Monoclinic LiCoRe2O8 from first principles

The starting structure is that of LiCrW2O8 (C2/c), with Cr replaced by Co, and W replaced by Re.

Method
VASP relaxed the atoms and the lattice in PBE+U, with PBE PAW potentials (Li_sv, O, Co, Re), a 520 eV cutoff, Gaussian smearing of 0.05 eV, U = 3.32 eV on Co d and 3×3×5 k-points along the computed cell's own vectors. r2SCAN was run once at that geometry, with no U, from the same starting spins. The spins are collinear and spin–orbit coupling is left out, so no moment has an orbital part. An atom's moment is the part within a sphere round it, so the atoms' moments needn't add up to the cell's. In a test, such moments on V to Ni lay typically 0.2 to 0.4 μB from measured ordered moments. In a test, a search of spin orders like the one below ended with antiparallel spins for three in four known antiferromagnets, and with parallel ones for seven in eight ferromagnets.

Computing times, on virtual CPUs of a shared server
Method | k-points | Work | Runs | Total CPU time
PBE+U (VASP) | 3×3×5 | 1 cell of 24 atoms, relaxed | 14 | 8.4 h
r2SCAN (VASP) | 3×3×5 | 1 cell of 24 atoms, fixed geometry | 1 | 79 min
A total includes any relaxation, mostly from another method's geometry, and further runs for band edges, spin states, other properties or references, whose cells and meshes can differ.

The PBE+U formation energy is against the pure elements, each relaxed by the same method but with no U on Co. It includes the fitted corrections of Wang et al. (2021) that the Materials Project uses: −0.687 eV for each O and −1.638 eV for each Co. In a test on known compounds, such values lay typically 0.05 eV per atom from measured enthalpies, and over 0.18 in one case of ten. It doesn't show whether the crystal is stable against other compounds.

Structure
The crystal is monoclinic (C2/c). Its 24-atom cell in JSON:
{"lattice_angstrom": [[4.7704, -6.017, -0.0792], [4.7704, 6.017, -0.0792], [-0.1644, 0.0, 4.8551]], "species": ["Li", "Li", "O", "O", "O", "O", "O", "O", "O", "O", "O", "O", "O", "O", "O", "O", "O", "O", "Co", "Co", "Re", "Re", "Re", "Re"], "fractional": [[0.8776, 0.1224, 0.75], [0.1224, 0.8776, 0.25], [0.4136, 0.3021, 0.4329], [0.6979, 0.5864, 0.0671], [0.5864, 0.6979, 0.5671], [0.3021, 0.4136, 0.9329], [0.5485, 0.2042, 0.9221], [0.7958, 0.4515, 0.5779], [0.4515, 0.7958, 0.0779], [0.2042, 0.5485, 0.4221], [0.8999, 0.8118, 0.4624], [0.1882, 0.1001, 0.0376], [0.1001, 0.1882, 0.5376], [0.8118, 0.8999, 0.9624], [0.0592, 0.689, 0.9029], [0.311, 0.9408, 0.5971], [0.9408, 0.311, 0.0971], [0.689, 0.0592, 0.4029], [0.682, 0.318, 0.25], [0.318, 0.682, 0.75], [0.3398, 0.1637, 0.7352], [0.8363, 0.6602, 0.7648], [0.6602, 0.8363, 0.2648], [0.1637, 0.3398, 0.2352]]}

Spin moments in μB, in the same order of atoms:
PBE+U: 0.00 0.00 0.01 0.01 0.01 0.01 0.04 0.04 0.04 0.04 0.00 0.00 0.00 0.00 −0.02 −0.02 −0.02 −0.02 2.31 2.31 −0.17 −0.17 −0.17 −0.17
r2SCAN: 0.00 0.00 0.02 0.02 0.02 0.02 0.05 0.05 0.05 0.05 0.01 0.01 0.01 0.01 −0.01 −0.01 −0.01 −0.01 2.35 2.35 −0.24 −0.24 −0.24 −0.24

Results
Net spin moment of the 24-atom cell: PBE+U gives 4.00 μB, r2SCAN gives 4.01 μB
Formation energy: PBE+U gives −1.971 eV/atom
Volume: PBE+U gives 11.61 Å³ per atom

In PBE+U the state given has parallel spins, and a gap at the computed k-points. Its spins started with sizes of 4 μB on Co and 1 μB on Re. The crystal was first relaxed from a start with parallel spins, and one other pattern of signs was then tried at that geometry. The first state is the one given. The other had antiparallel spins that cancel, and lay 9 meV per atom of Co above it. So small a difference leaves the true order open. The relaxation kept the symmetry of the atoms and their starting spins. Any distortions of under 0.02 Å were then averaged out.